Relaxed structures: Ba3CaSn2O9

One point defect at a time was put into Ba3CaSn2O9: O vacancy (next to 1 Ca and 1 Sn); Ba vacancy (site 1 of 2); Ba vacancy (site 2 of 2). The perfect cell has 30 atoms. Its lattice was held, and the atoms relaxed.

Ba3CaSn2O9 (P-3m1), relaxed in r2SCAN+D3(BJ):
{"group": "P-3m1", "cell": {"a": 5.943, "c": 7.385}, "sites": [["Ba", "1a", 0, 0, 0], ["Ba", "2d", "1/3", "2/3", 0.6591], ["Ca", "1b", 0, 0, 0.5], ["O", "3e", 0, 0.5, 0], ["O", "6i", 0.1744, 0.3489, 0.319], ["Sn", "2d", "1/3", "2/3", 0.1578]]}

A neutral O vacancy (next to 1 Ca and 1 Sn) in Ba3CaSn2O9 (P-3m1), 30-atom cell, relaxed in r2SCAN:
29
Lattice="5.9638 0 0 -2.9819 5.1648 0 0 0 14.814" pbc="T T T"
O 1.457 2.602 0.148
Sn 3.015 1.702 1.238
O 4.544 0.82 2.206
Ba 0.069 3.403 2.402
O 1.715 0.803 2.549
O 3.144 3.278 2.549
Ca 5.888 0.044 3.653
Ba 3.049 1.683 4.856
O -0.143 1.908 4.977
O 1.258 4.335 4.977
Sn 0.083 3.395 6.31
O 2.741 0.086 7.163
O 4.278 2.748 7.163
Ba 5.948 0.009 7.592
O 1.397 2.637 7.574
Sn 2.983 1.721 8.569
O 4.497 0.847 9.568
O 1.635 0.834 9.784
O 3.078 3.332 9.784
Ba -0.004 3.446 10.041
Ca -2.974 5.16 11.11
Ba 2.976 1.725 12.336
O -1.397 4.25 12.438
O 0.03 1.789 12.481
O 1.447 4.244 12.481
Sn 0.005 3.44 13.662
O 2.924 0.024 14.801
O 4.423 2.62 14.801
Ba -2.964 5.155 14.775

A neutral O vacancy (next to 1 Ca and 1 Sn) in Ba3CaSn2O9 (P-3m1), 30-atom cell, relaxed in PBEsol:
29
Lattice="5.9386 0 0 -2.9693 5.1429 0 0 0 14.7458" pbc="T T T"
O 1.434 2.601 0.187
Sn 3.011 1.69 1.248
O 4.571 0.79 2.163
Ba 0.066 3.391 2.394
O 1.741 0.768 2.573
O 3.175 3.251 2.573
Ca 5.879 0.035 3.64
Ba 3.052 1.667 4.823
O -0.146 1.894 4.942
O 1.257 4.322 4.942
Sn 0.07 3.388 6.274
O 2.678 0.121 7.087
O 4.203 2.764 7.087
Ba 5.924 0.008 7.561
O 1.329 2.661 7.616
Sn 2.965 1.717 8.525
O 4.492 0.835 9.513
O 1.641 0.806 9.752
O 3.092 3.319 9.752
Ba -0.011 3.435 10.014
Ca -2.96 5.138 11.056
Ba 2.959 1.72 12.288
O 0.047 1.765 12.423
O -1.387 4.229 12.356
O 1.465 4.22 12.423
Sn 0.008 3.424 13.596
O 2.886 0.041 14.713
O 4.377 2.623 14.713
Ba -2.948 5.131 14.69

A neutral O vacancy (next to 1 Ca and 1 Sn) in Ba3CaSn2O9 (P-3m1), 30-atom cell, relaxed in r2SCAN+D3(BJ):
29
Lattice="5.9428 0 0 -2.9714 5.1467 0 0 0 14.7699" pbc="T T T"
O 1.454 2.591 0.147
Sn 3.008 1.695 1.234
O 4.534 0.814 2.206
Ba 0.073 3.389 2.4
O 1.711 0.796 2.543
O 3.138 3.267 2.543
Ca 5.875 0.039 3.651
Ba 3.034 1.679 4.836
O -0.139 1.896 4.964
O 1.26 4.319 4.964
Sn 0.077 3.387 6.289
O 2.723 0.093 7.136
O 4.252 2.742 7.136
Ba 5.919 0.014 7.558
O 1.38 2.634 7.562
Sn 2.969 1.717 8.539
O 4.481 0.844 9.537
O 1.63 0.83 9.758
O 3.068 3.32 9.758
Ba -0.005 3.434 10.012
Ca -2.965 5.143 11.075
Ba 2.968 1.718 12.295
O 0.03 1.781 12.44
O -1.394 4.236 12.401
O 1.444 4.23 12.44
Sn 0.007 3.427 13.623
Ba -2.951 5.135 14.734
O 2.918 0.023 14.758
O 4.411 2.608 14.758

A neutral Ba vacancy (site 1 of 2) in Ba3CaSn2O9 (P-3m1), 30-atom cell, relaxed in r2SCAN:
{"group": "P-3m1", "cell": {"a": 5.964, "c": 14.814}, "sites": [["Ba", "1b", 0, 0, 0.5], ["Ba", "2d", "1/3", "2/3", 0.1632], ["Ba", "2d", "1/3", "2/3", 0.6689], ["Ca", "2c", 0, 0, 0.2466], ["O", "3e", 0, 0.5, 0], ["O", "3f", 0, 0.5, 0.5], ["O", "6i", 0.1735, 0.3471, 0.3409], ["O", "6i", 0.1842, 0.3685, 0.8343], ["Sn", "2d", "1/3", "2/3", 0.4204], ["Sn", "2d", "1/3", "2/3", 0.9248]]}

A neutral Ba vacancy (site 1 of 2) in Ba3CaSn2O9 (P-3m1), 30-atom cell, relaxed in PBEsol:
{"group": "P-3m1", "cell": {"a": 5.939, "c": 14.746}, "sites": [["Ba", "1b", 0, 0, 0.5], ["Ba", "2d", "1/3", "2/3", 0.1628], ["Ba", "2d", "1/3", "2/3", 0.6693], ["Ca", "2c", 0, 0, 0.2468], ["O", "3e", 0, 0.5, 0], ["O", "3f", 0, 0.5, 0.5], ["O", "6i", 0.1724, 0.3448, 0.3405], ["O", "6i", 0.1841, 0.3682, 0.8325], ["Sn", "2d", "1/3", "2/3", 0.4198], ["Sn", "2d", "1/3", "2/3", 0.9238]]}

A neutral Ba vacancy (site 1 of 2) in Ba3CaSn2O9 (P-3m1), 30-atom cell, relaxed in r2SCAN+D3(BJ):
{"group": "P-3m1", "cell": {"a": 5.943, "c": 14.77}, "sites": [["Ba", "1b", 0, 0, 0.5], ["Ba", "2d", "1/3", "2/3", 0.1636], ["Ba", "2d", "1/3", "2/3", 0.6688], ["Ca", "2c", 0, 0, 0.2466], ["O", "3e", 0, 0.5, 0], ["O", "3f", 0, 0.5, 0.5], ["O", "6i", 0.1734, 0.3467, 0.3408], ["O", "6i", 0.184, 0.3681, 0.8342], ["Sn", "2d", "1/3", "2/3", 0.4204], ["Sn", "2d", "1/3", "2/3", 0.9249]]}

A neutral Ba vacancy (site 2 of 2) in Ba3CaSn2O9 (P-3m1), 30-atom cell, relaxed in r2SCAN:
29
Lattice="5.9638 0 0 -2.9819 5.1648 0 0 0 14.814" pbc="T T T"
Ba 0 0 0.111
Sn 2.982 1.722 1.135
O 1.57 0.906 2.32
O 4.394 0.906 2.32
O 2.982 3.352 2.32
Ca 0 0 3.67
Ba 2.982 1.722 4.723
O 0 1.732 5.166
O -1.482 4.299 5.166
O 1.482 4.299 5.166
Sn 0 3.443 6.229
Ba 0 0 7.424
O -1.476 2.591 7.452
O 1.476 2.591 7.452
O 0 5.147 7.452
Sn 2.982 1.722 8.581
O 1.565 0.903 9.782
O 4.399 0.903 9.782
O 2.982 3.358 9.782
Ba 0 3.443 9.937
Ca 0 0 11.126
Ba 2.982 1.722 12.296
O 0 1.828 12.441
O -1.399 4.251 12.441
O 1.399 4.251 12.441
Sn 0 3.443 13.697
O 2.982 0.072 14.697
O 1.553 2.547 14.697
O 4.411 2.547 14.697

A neutral Ba vacancy (site 2 of 2) in Ba3CaSn2O9 (P-3m1), 30-atom cell, relaxed in PBEsol:
29
Lattice="5.9386 0 0 -2.9693 5.1429 0 0 0 14.7458" pbc="T T T"
Ba 0 0 0.117
Sn 2.969 1.714 1.144
O 1.552 0.896 2.32
O 4.387 0.896 2.32
O 2.969 3.351 2.32
Ca 0 0 3.657
Ba 2.969 1.714 4.699
O 0 1.705 5.146
O -1.492 4.29 5.146
O 1.492 4.29 5.146
Sn 0 3.429 6.187
Ba 0 0 7.384
O -1.466 2.582 7.424
O 1.466 2.582 7.424
O 0 5.121 7.424
Sn 2.969 1.714 8.551
O 1.55 0.895 9.747
O 4.389 0.895 9.747
O 2.969 3.353 9.747
Ba 0 3.429 9.887
Ca 0 0 11.075
Ba 2.969 1.714 12.247
O 0 1.814 12.368
O -1.398 4.236 12.368
O 1.398 4.236 12.368
Sn 0 3.429 13.623
O 2.969 0.082 14.613
O 1.556 2.53 14.613
O 4.383 2.53 14.613

A neutral Ba vacancy (site 2 of 2) in Ba3CaSn2O9 (P-3m1), 30-atom cell, relaxed in r2SCAN+D3(BJ):
29
Lattice="5.9428 0 0 -2.9714 5.1467 0 0 0 14.7699" pbc="T T T"
Ba 0 0 0.107
Sn 2.971 1.716 1.133
O 1.563 0.902 2.317
O 4.38 0.902 2.317
O 2.971 3.342 2.317
Ca 0 0 3.659
Ba 2.971 1.716 4.713
O 0 1.724 5.146
O -1.478 4.285 5.146
O 1.478 4.285 5.146
Sn 0 3.431 6.21
Ba 0 0 7.405
O -1.471 2.582 7.428
O 1.471 2.582 7.428
O 0 5.129 7.428
Sn 2.971 1.716 8.554
O 1.557 0.899 9.754
O 4.385 0.899 9.754
O 2.971 3.348 9.754
Ba 0 3.431 9.909
Ca 0 0 11.093
Ba 2.971 1.716 12.256
O 0 1.82 12.403
O -1.395 4.237 12.403
O 1.395 4.237 12.403
Sn 0 3.431 13.657
O 2.971 0.071 14.655
O 1.547 2.538 14.655
O 4.396 2.538 14.655
